Relaxed structures from a DFT study of Ba on Ga's site in GaAs (F-43m); Ba relaxed off the site

They can include metastable forms, forms that only their symmetry keeps from distorting, and reference structures, such as a clean host or a free molecule. Many lattices were held, and may come from another functional.

A supercell with the defect (32 As, 1 Ba and 31 Ga atoms, charge -1), relaxed in r2SCAN:
64
Lattice="0 11.3437 0 -11.3437 0 0 0 0 11.3437" pbc="T T T"
Ga -2.857 2.848 0.01
Ga -5.61 5.601 0.011
Ga 0 5.669 0.007
Ga -8.396 8.386 0.008
Ga -5.678 11.335 0.007
Ga -8.513 2.861 0.077
Ga -2.869 8.505 0.077
As -4.266 1.416 1.433
As -7.064 4.271 1.43
As -1.426 4.257 1.433
As -9.949 7.106 1.437
As -4.28 7.055 1.43
As -7.116 9.94 1.437
As -9.882 1.512 1.529
As -1.52 9.875 1.527
Ga -5.684 2.832 2.848
Ga -8.511 5.671 2.835
Ga -2.842 5.675 2.848
Ga -5.68 8.502 2.835
Ga -8.514 0.06 2.877
Ga -0.003 2.846 2.862
Ga -0.069 8.505 2.876
Ga -2.854 11.337 2.861
As -9.912 4.229 4.245
As -4.237 9.903 4.244
As -7.064 1.414 4.287
As -1.425 1.416 4.273
As -4.254 4.245 4.261
As -7.09 7.081 4.255
As -1.424 7.056 4.287
As -9.932 9.921 4.259
Ga -0.004 5.601 5.615
Ga -5.609 11.339 5.615
Ga -8.511 2.819 5.688
Ga -2.841 2.832 5.691
Ga -5.67 5.661 5.678
Ga -8.507 8.498 5.672
Ga -2.828 8.502 5.688
Ga 0 11.334 5.686
As -9.936 6.975 6.991
As -6.983 9.927 6.991
As -9.949 1.421 7.123
As -4.281 1.415 7.07
As -7.091 4.239 7.098
As -1.424 4.272 7.07
As -4.248 7.081 7.098
As -1.43 9.94 7.124
Ga 0 8.385 8.402
Ga -8.394 11.334 8.401
Ga -2.872 0.06 8.52
Ga -5.681 2.819 8.518
Ga -0.07 2.862 8.519
Ga -8.507 5.656 8.514
Ga -2.828 5.671 8.518
Ga -5.664 8.498 8.514
As -9.136 9.127 9.143
As -1.527 1.518 9.887
As -9.931 4.242 9.938
As -4.24 4.23 9.919
As -6.985 6.976 9.943
As -4.251 9.922 9.939
As -7.116 1.42 9.956
As -1.43 7.106 9.956
Ba -10.875 10.87 10.872

A supercell with the defect (108 As, 1 Ba and 107 Ga atoms, charge -1), relaxed in r2SCAN:
216
Lattice="0 17.0155 0 -17.0155 0 0 0 0 17.0155" pbc="T T T"
Ga -5.67 0.006 0.004
Ga -8.512 2.837 0.003
Ga -2.896 2.894 0.003
Ga -11.323 5.695 0.002
Ga -5.694 5.694 0.002
Ga -0.007 5.67 0.007
Ga -14.179 8.511 0.003
Ga -8.485 8.488 0.003
Ga -2.837 8.512 0.003
Ga -11.258 11.259 0.012
Ga -5.691 11.327 0.001
Ga -14.066 14.062 -0.001
Ga -8.511 14.178 0.003
Ga -14.178 2.875 0.081
Ga -2.867 14.183 0.072
As -9.934 1.416 1.418
As -4.265 1.428 1.43
As -12.723 4.298 1.428
As -7.098 4.26 1.422
As -1.431 4.265 1.431
As -15.6 7.093 1.421
As -9.915 7.102 1.424
As -4.262 7.098 1.423
As -12.757 9.92 1.427
As -7.099 9.918 1.423
As -1.416 9.933 1.416
As -4.291 12.73 1.424
As -15.618 12.784 1.429
As -9.921 12.757 1.428
As -12.79 15.62 1.43
As -7.093 15.599 1.42
As -1.523 15.563 1.522
As -15.538 1.557 1.577
Ga -8.511 0.002 2.837
Ga -11.342 2.841 2.843
Ga -5.68 2.838 2.84
Ga -14.18 5.678 2.844
Ga -8.51 5.675 2.841
Ga -2.841 5.681 2.841
Ga -11.346 8.505 2.843
Ga -5.674 8.512 2.84
Ga -0.003 8.512 2.837
Ga -8.504 11.348 2.843
Ga -2.84 11.344 2.84
Ga -14.186 11.354 2.831
Ga -11.358 14.186 2.831
Ga -5.675 14.181 2.841
Ga -14.171 0.071 2.888
Ga -0.003 2.893 2.896
Ga -0.072 14.183 2.867
Ga -2.874 17.01 2.874
As -15.607 15.605 4.248
As -12.721 1.428 4.304
As -7.098 1.421 4.261
As -1.43 1.428 4.265
As -15.6 4.297 4.299
As -9.922 4.258 4.259
As -4.259 4.258 4.259
As -12.758 7.09 4.261
As -7.091 7.092 4.257
As -1.423 7.098 4.262
As -15.596 9.926 4.256
As -9.925 9.925 4.253
As -4.257 9.925 4.257
As -1.424 12.73 4.291
As -12.769 12.767 4.256
As -7.088 12.759 4.259
As -9.928 15.596 4.255
As -4.285 15.601 4.285
Ga -11.321 0 5.697
Ga -5.685 0.002 5.685
Ga -0.004 0.006 5.67
Ga -14.18 2.844 5.681
Ga -8.51 2.84 5.675
Ga -2.84 2.838 5.68
Ga -11.343 5.673 5.674
Ga -5.674 5.674 5.674
Ga -0.002 5.694 5.693
Ga -14.177 8.508 5.67
Ga -8.508 8.509 5.672
Ga -2.84 8.512 5.674
Ga -11.343 11.344 5.664
Ga -5.672 11.344 5.672
Ga -0.001 11.327 5.691
Ga -14.193 14.192 5.668
Ga -8.507 14.178 5.667
Ga -2.841 14.181 5.675
As -15.6 1.42 7.095
As -9.915 1.424 7.103
As -4.261 1.421 7.098
As -12.759 4.261 7.093
As -7.092 4.257 7.092
As -1.422 4.26 7.098
As -15.59 7.089 7.092
As -9.924 7.089 7.09
As -4.257 7.092 7.091
As -12.755 9.923 7.083
As -7.089 9.924 7.089
As -1.423 9.918 7.099
As -15.598 12.761 7.093
As -9.922 12.756 7.081
As -4.259 12.759 7.088
As -12.762 15.596 7.093
As -7.085 15.59 7.085
As -1.42 15.599 7.093
Ga -14.179 0.001 8.512
Ga -8.483 0.003 8.483
Ga -2.837 0.002 8.511
Ga -11.348 2.842 8.507
Ga -5.675 2.84 8.51
Ga -0.003 2.837 8.512
Ga -14.177 5.667 8.512
Ga -8.51 5.672 8.51
Ga -2.841 5.675 8.51
Ga -11.343 8.504 8.506
Ga -5.672 8.509 8.508
Ga -0.003 8.488 8.485
Ga -14.174 11.337 8.497
Ga -8.505 11.342 8.505
Ga -2.843 11.348 8.504
Ga -11.337 14.173 8.496
Ga -5.667 14.178 8.507
Ga -0.003 14.178 8.511
As -12.759 1.426 9.923
As -7.103 1.424 9.915
As -1.418 1.416 9.934
As -15.597 4.252 9.931
As -9.927 4.253 9.927
As -4.259 4.258 9.922
As -12.756 7.082 9.926
As -7.09 7.089 9.924
As -1.424 7.102 9.915
As -15.585 9.874 9.877
As -9.92 9.92 9.92
As -4.253 9.925 9.925
As -12.75 12.749 9.91
As -7.081 12.756 9.922
As -1.428 12.757 9.921
As -15.594 15.591 9.931
As -9.874 15.584 9.874
As -4.255 15.596 9.928
Ga -11.256 0.012 11.256
Ga -5.697 0 11.321
Ga -8.507 2.842 11.348
Ga -2.843 2.841 11.342
Ga -11.346 5.663 11.346
Ga -5.674 5.673 11.343
Ga -0.002 5.695 11.323
Ga -14.175 8.495 11.341
Ga -8.506 8.504 11.343
Ga -2.843 8.505 11.346
Ga -11.337 11.336 11.337
Ga -5.664 11.344 11.343
Ga -0.012 11.259 11.258
Ga -14.165 14.161 11.335
Ga -8.496 14.173 11.337
Ga -14.189 2.828 11.36
Ga -2.832 14.186 11.358
Ga -17.012 17.009 11.354
As -15.612 12.641 12.641
As -12.634 15.603 12.634
As -4.304 1.428 12.721
As -1.428 4.298 12.723
As -9.91 12.749 12.75
As -15.623 1.422 12.792
As -9.923 1.426 12.759
As -12.771 4.253 12.771
As -7.093 4.261 12.759
As -15.598 7.09 12.764
As -9.926 7.082 12.756
As -4.261 7.09 12.758
As -12.752 9.911 12.752
As -7.083 9.923 12.755
As -1.427 9.92 12.757
As -4.256 12.767 12.769
As -7.093 15.596 12.762
As -1.43 15.62 12.79
Ga 0.001 14.062 14.066
Ga -14.052 17.002 14.052
Ga -8.512 0.001 14.179
Ga -2.888 0.071 14.171
Ga -11.36 2.828 14.189
Ga -5.681 2.844 14.18
Ga -0.081 2.875 14.178
Ga -14.196 5.663 14.196
Ga -8.512 5.668 14.177
Ga -2.844 5.678 14.18
Ga -11.341 8.495 14.175
Ga -5.67 8.508 14.177
Ga -0.003 8.511 14.179
Ga -14.165 11.337 14.165
Ga -8.497 11.337 14.174
Ga -2.831 11.354 14.186
Ga -11.335 14.161 14.165
Ga -5.668 14.192 14.193
As -14.817 14.81 14.817
As -1.578 1.558 15.538
As -12.792 1.422 15.623
As -7.095 1.42 15.6
As -15.611 4.241 15.611
As -9.931 4.252 15.597
As -4.299 4.297 15.6
As -12.764 7.09 15.598
As -7.093 7.089 15.59
As -1.421 7.093 15.6
As -15.593 9.929 15.593
As -9.877 9.875 15.585
As -4.256 9.926 15.596
As -12.641 12.641 15.612
As -7.093 12.761 15.598
As -1.429 12.784 15.618
As -9.931 15.591 15.594
As -4.248 15.605 15.607
Ba -16.532 16.632 16.531
Ga -17.01 11.354 17.01
Ga -11.354 17.009 17.012

A supercell with the defect (108 As, 1 Ba and 107 Ga atoms, charge -1), relaxed in r2SCAN:
216
Lattice="0 17.0155 0 -17.0155 0 0 0 0 17.0155" pbc="T T T"
Ga -5.67 0.006 0.005
Ga -8.512 2.837 0.003
Ga -2.888 2.888 0.001
Ga -11.324 5.695 0.001
Ga -5.691 5.691 0.002
Ga -0.005 5.67 0.005
Ga -14.179 8.512 0.002
Ga -8.485 8.485 0.003
Ga -2.837 8.512 0.003
Ga -11.258 11.258 0.012
Ga -5.694 11.324 0.001
Ga -8.511 14.179 0.002
Ga -14.177 2.877 0.075
Ga -2.877 14.178 0.075
As -9.934 1.416 1.417
As -4.266 1.43 1.43
As -12.724 4.297 1.427
As -7.098 4.261 1.422
As -1.43 4.265 1.43
As -15.6 7.093 1.421
As -9.916 7.101 1.424
As -4.261 7.098 1.422
As -12.758 9.921 1.427
As -7.102 9.916 1.424
As -1.417 9.934 1.417
As -4.298 12.724 1.427
As -15.621 12.788 1.427
As -9.922 12.758 1.427
As -12.789 15.62 1.427
As -7.094 15.599 1.421
As -15.546 1.553 1.553
As -1.553 15.546 1.553
Ga -8.512 0.003 2.837
Ga -11.342 2.842 2.841
Ga -5.68 2.84 2.84
Ga -14.18 5.678 2.843
Ga -8.51 5.675 2.84
Ga -2.84 5.681 2.84
Ga -11.347 8.506 2.843
Ga -5.675 8.51 2.84
Ga -0.003 8.512 2.837
Ga -8.506 11.348 2.843
Ga -2.841 11.343 2.841
Ga -14.187 11.358 2.83
Ga -11.357 14.187 2.83
Ga -5.678 14.181 2.843
Ga -2.888 0.001 2.888
Ga -14.177 0.075 2.877
Ga -0.001 2.888 2.888
Ga -0.075 14.178 2.877
As -15.608 15.607 4.246
As -12.724 1.426 4.298
As -7.098 1.422 4.261
As -1.43 1.43 4.266
As -15.6 4.294 4.294
As -9.923 4.258 4.258
As -4.259 4.259 4.259
As -12.759 7.09 4.26
As -7.092 7.091 4.257
As -1.422 7.098 4.261
As -15.596 9.928 4.254
As -9.926 9.926 4.253
As -4.258 9.923 4.258
As -1.427 12.724 4.298
As -12.769 12.769 4.255
As -7.091 12.758 4.26
As -9.928 15.596 4.254
As -4.294 15.6 4.294
Ga -11.324 0.001 5.694
Ga -5.691 0.002 5.691
Ga -0.005 0.006 5.67
Ga -14.18 2.843 5.678
Ga -8.51 2.841 5.675
Ga -2.84 2.84 5.68
Ga -11.343 5.673 5.673
Ga -5.674 5.674 5.674
Ga -0.002 5.691 5.691
Ga -14.177 8.509 5.668
Ga -8.509 8.509 5.672
Ga -2.84 8.51 5.675
Ga -11.344 11.345 5.663
Ga -5.673 11.343 5.673
Ga -0.001 11.324 5.694
Ga -14.193 14.194 5.666
Ga -8.509 14.177 5.668
Ga -2.843 14.181 5.678
As -15.6 1.42 7.094
As -9.916 1.424 7.102
As -4.261 1.422 7.098
As -12.759 4.26 7.091
As -7.092 4.257 7.092
As -1.422 4.261 7.098
As -15.59 7.089 7.089
As -9.924 7.089 7.089
As -4.257 7.091 7.092
As -12.756 9.923 7.082
As -7.089 9.924 7.089
As -1.424 9.916 7.102
As -15.597 12.762 7.092
As -9.924 12.756 7.082
As -4.26 12.758 7.091
As -12.762 15.597 7.092
As -7.089 15.589 7.089
As -1.421 15.599 7.094
Ga -14.179 0.003 8.511
Ga -8.485 0.003 8.485
Ga -2.837 0.003 8.512
Ga -11.347 2.843 8.506
Ga -5.675 2.841 8.51
Ga -0.003 2.837 8.512
Ga -14.177 5.668 8.509
Ga -8.509 5.672 8.509
Ga -2.84 5.675 8.51
Ga -11.342 8.505 8.505
Ga -5.672 8.509 8.509
Ga -0.003 8.485 8.485
Ga -14.174 11.339 8.496
Ga -8.505 11.343 8.505
Ga -2.843 11.348 8.506
Ga -11.338 14.174 8.496
Ga -5.668 14.177 8.509
Ga -0.002 14.179 8.511
As -12.758 1.427 9.922
As -7.102 1.424 9.916
As -1.417 1.416 9.934
As -15.596 4.254 9.928
As -9.926 4.253 9.926
As -4.258 4.258 9.923
As -12.756 7.082 9.924
As -7.089 7.089 9.924
As -1.424 7.101 9.916
As -15.585 9.875 9.875
As -9.92 9.92 9.92
As -4.253 9.926 9.926
As -12.75 12.75 9.911
As -7.082 12.756 9.924
As -1.427 12.758 9.922
As -15.593 15.593 9.93
As -9.875 15.584 9.875
As -4.254 15.596 9.928
Ga -11.258 0.012 11.258
Ga -5.694 0.001 11.324
Ga -8.506 2.843 11.347
Ga -2.841 2.842 11.342
Ga -11.344 5.664 11.344
Ga -5.673 5.673 11.343
Ga -0.001 5.695 11.324
Ga -14.174 8.496 11.338
Ga -8.505 8.505 11.342
Ga -2.843 8.506 11.347
Ga -11.337 11.337 11.337
Ga -5.663 11.345 11.344
Ga -0.012 11.258 11.258
Ga -14.164 14.164 11.335
Ga -8.496 14.174 11.338
Ga -14.187 2.831 11.357
Ga -2.83 14.187 11.357
Ga -17.01 17.01 11.354
As -15.609 12.639 12.639
As -12.639 15.609 12.639
As -4.298 1.426 12.724
As -1.427 4.297 12.724
As -15.621 1.427 12.789
As -9.922 1.427 12.758
As -12.769 4.255 12.769
As -7.091 4.26 12.759
As -15.597 7.092 12.762
As -9.924 7.082 12.756
As -4.26 7.09 12.759
As -12.75 9.91 12.75
As -7.082 9.923 12.756
As -1.427 9.921 12.758
As -9.911 12.75 12.75
As -4.255 12.769 12.769
As -7.092 15.597 12.762
As -1.427 15.62 12.789
Ga -17.011 14.061 14.06
Ga -14.06 17.011 14.06
Ga -8.511 0.003 14.179
Ga -2.877 0.075 14.177
Ga -11.357 2.831 14.187
Ga -5.678 2.843 14.18
Ga -0.075 2.877 14.177
Ga -14.193 5.667 14.193
Ga -8.509 5.668 14.177
Ga -2.843 5.678 14.18
Ga -11.338 8.496 14.174
Ga -5.668 8.509 14.177
Ga -0.002 8.512 14.179
Ga -14.164 11.336 14.164
Ga -8.496 11.339 14.174
Ga -2.83 11.358 14.187
Ga -11.335 14.164 14.164
Ga -5.666 14.194 14.193
As -14.815 14.814 14.815
As -1.553 1.553 15.546
As -12.789 1.427 15.621
As -7.094 1.42 15.6
As -15.608 4.246 15.608
As -9.928 4.254 15.596
As -4.294 4.294 15.6
As -12.762 7.092 15.597
As -7.089 7.089 15.59
As -1.421 7.093 15.6
As -15.593 9.93 15.593
As -9.875 9.875 15.585
As -4.254 9.928 15.596
As -12.639 12.639 15.609
As -7.092 12.762 15.597
As -1.427 12.788 15.621
As -9.93 15.593 15.593
As -4.246 15.607 15.608
Ba -16.566 16.566 16.566
Ga -17.01 11.354 17.01
Ga -14.06 14.061 17.011
Ga -11.354 17.01 17.01

A supercell with the defect (32 As, 1 Ba and 31 Ga atoms, charge -1), relaxed in HSE06 with r2SCAN's correction to the forces for the k-mesh:
64
Lattice="0 11.3332 0 -11.3332 0 0 0 0 11.3332" pbc="T T T"
Ga -5.675 0.003 0.003
Ga -2.855 2.854 0.005
Ga -5.609 5.608 0.007
Ga -0.003 5.674 0.003
Ga -8.393 8.393 0.008
Ga -8.506 2.871 0.07
Ga -2.871 8.505 0.071
As -4.263 1.427 1.426
As -7.059 4.28 1.425
As -1.426 4.264 1.426
As -9.941 7.11 1.432
As -4.279 7.059 1.425
As -7.109 9.942 1.432
As -9.871 1.521 1.519
As -1.524 9.87 1.525
Ga -5.68 2.841 2.842
Ga -8.505 5.678 2.83
Ga -2.841 5.679 2.841
Ga -5.678 8.504 2.83
Ga -2.855 0.005 2.855
Ga -8.507 0.07 2.871
Ga -0.004 2.852 2.853
Ga -0.07 8.505 2.872
As -9.905 4.237 4.235
As -7.088 7.089 4.25
As -9.924 9.925 4.25
As -4.237 9.906 4.237
As -7.059 1.426 4.279
As -1.426 1.427 4.264
As -4.253 4.253 4.253
As -1.425 7.059 4.279
Ga -5.609 0.005 5.608
Ga -0.007 5.607 5.607
Ga -0.003 0.002 5.676
Ga -8.505 2.83 5.678
Ga -2.841 2.841 5.681
Ga -5.669 5.669 5.669
Ga -8.504 8.505 5.667
Ga -2.83 8.504 5.678
As -9.931 6.985 6.983
As -6.985 9.933 6.985
As -9.941 1.433 7.109
As -4.279 1.426 7.058
As -7.088 4.25 7.088
As -1.425 4.28 7.059
As -4.249 7.089 7.088
As -1.432 9.942 7.11
Ga -8.394 0.007 8.394
Ga -0.007 8.391 8.392
Ga -2.872 0.07 8.506
Ga -5.678 2.83 8.505
Ga -0.069 2.872 8.505
Ga -8.504 5.668 8.504
Ga -2.83 5.678 8.505
Ga -5.667 8.505 8.505
As -9.129 9.131 9.13
As -7.109 1.433 9.941
As -1.523 1.526 9.869
As -4.237 4.238 9.905
As -9.923 4.251 9.924
As -6.984 6.986 9.932
As -1.431 7.11 9.942
As -4.249 9.925 9.925
Ba -10.874 10.862 10.866

A supercell with the defect (32 As, 1 Ba and 31 Ga atoms, charge -1), relaxed in PBEsol with r2SCAN's correction to the forces for the k-mesh:
64
Lattice="0 11.3667 0 -11.3667 0 0 0 0 11.3667" pbc="T T T"
Ga -2.875 2.869 0.022
Ga -5.615 5.624 0.01
Ga -0.004 5.693 0.005
Ga -8.428 8.425 0.012
Ga -5.698 11.365 0.005
Ga -8.553 2.867 0.091
Ga -2.855 8.558 0.081
As -4.286 1.428 1.437
As -7.084 4.291 1.429
As -1.437 4.286 1.438
As -9.977 7.134 1.442
As -4.283 7.098 1.426
As -7.143 9.979 1.444
As -1.448 9.988 1.45
As -9.953 1.496 1.519
Ga -2.842 0.004 2.843
Ga -8.533 5.695 2.837
Ga -5.701 8.532 2.836
Ga -8.549 0.073 2.884
Ga -5.705 2.849 2.857
Ga -0.021 2.865 2.872
Ga -2.857 5.708 2.857
Ga -0.08 8.558 2.856
As -9.931 4.242 4.248
As -4.231 9.933 4.231
As -7.09 1.429 4.298
As -1.436 1.428 4.286
As -4.267 4.265 4.267
As -7.109 7.105 4.261
As -1.426 7.098 4.282
As -9.959 9.949 4.267
Ga -5.611 0.006 5.609
Ga -0.01 5.624 5.613
Ga -8.537 2.832 5.709
Ga -2.857 2.849 5.705
Ga -5.688 5.681 5.689
Ga -8.533 8.52 5.682
Ga -2.836 8.532 5.702
Ga -0.004 11.365 5.699
As -9.965 7.001 7.008
As -6.989 9.947 6.99
As -9.981 1.432 7.147
As -4.299 1.429 7.088
As -7.114 4.262 7.115
As -1.429 4.292 7.083
As -4.26 7.105 7.109
As -1.444 9.979 7.144
Ga -0.01 8.422 8.427
Ga -8.401 11.363 8.401
Ga -2.886 0.074 8.548
Ga -5.709 2.832 8.537
Ga -8.536 5.678 8.537
Ga -2.836 5.695 8.534
Ga -5.681 8.52 8.534
Ga -0.091 2.869 8.552
As -9.103 9.103 9.104
As -4.25 4.244 9.931
As -7.147 1.432 9.981
As -1.525 1.503 9.95
As -9.96 4.254 9.961
As -7.009 7.002 9.966
As -1.441 7.134 9.977
As -4.266 9.949 9.959
Ba -10.807 10.927 10.796

A supercell with the defect (32 As, 1 Ba and 31 Ga atoms, charge -1), relaxed in PBEsol with r2SCAN's correction to the forces for the k-mesh:
64
Lattice="0 11.3667 0 -11.3667 0 0 0 0 11.3667" pbc="T T T"
Ga -5.697 0.002 0.003
Ga -2.862 2.861 0.016
Ga -5.616 5.615 0.009
Ga -0.003 5.696 0.003
Ga -8.417 8.416 0.005
Ga -8.553 2.869 0.083
Ga -2.87 8.552 0.083
As -4.286 1.435 1.434
As -7.09 4.292 1.428
As -1.434 4.287 1.434
As -9.979 7.143 1.438
As -4.291 7.091 1.428
As -7.142 9.98 1.438
As -9.963 1.492 1.492
As -1.492 9.964 1.492
Ga -8.535 5.702 2.835
Ga -5.703 8.534 2.835
Ga -2.862 0.015 2.862
Ga -8.553 0.082 2.87
Ga -5.707 2.854 2.855
Ga -0.016 2.861 2.862
Ga -2.855 5.706 2.855
Ga -0.083 8.552 2.87
As -9.931 4.241 4.241
As -4.241 9.931 4.241
As -7.09 1.429 4.291
As -1.434 1.435 4.286
As -4.267 4.267 4.267
As -7.109 7.11 4.261
As -1.428 7.091 4.291
As -9.956 9.956 4.261
Ga -5.616 0.008 5.616
Ga -0.009 5.615 5.616
Ga -0.003 0.002 5.697
Ga -8.535 2.834 5.703
Ga -2.855 2.854 5.707
Ga -5.687 5.686 5.687
Ga -8.53 8.529 5.681
Ga -2.835 8.534 5.703
As -9.959 6.999 6.999
As -6.999 9.959 6.999
As -9.979 1.439 7.142
As -4.291 1.429 7.09
As -7.109 4.261 7.109
As -1.428 4.292 7.09
As -4.261 7.11 7.109
As -1.438 9.98 7.142
Ga -8.417 0.004 8.417
Ga -0.005 8.416 8.417
Ga -5.703 2.834 8.535
Ga -8.53 5.68 8.53
Ga -2.835 5.702 8.535
Ga -5.681 8.529 8.53
Ga -2.87 0.082 8.553
Ga -0.083 2.869 8.553
As -9.102 9.103 9.102
As -4.241 4.241 9.931
As -7.142 1.439 9.979
As -1.492 1.492 9.963
As -9.956 4.262 9.956
As -6.999 6.999 9.959
As -1.438 7.143 9.979
As -4.261 9.956 9.956
Ba -10.843 10.842 10.843
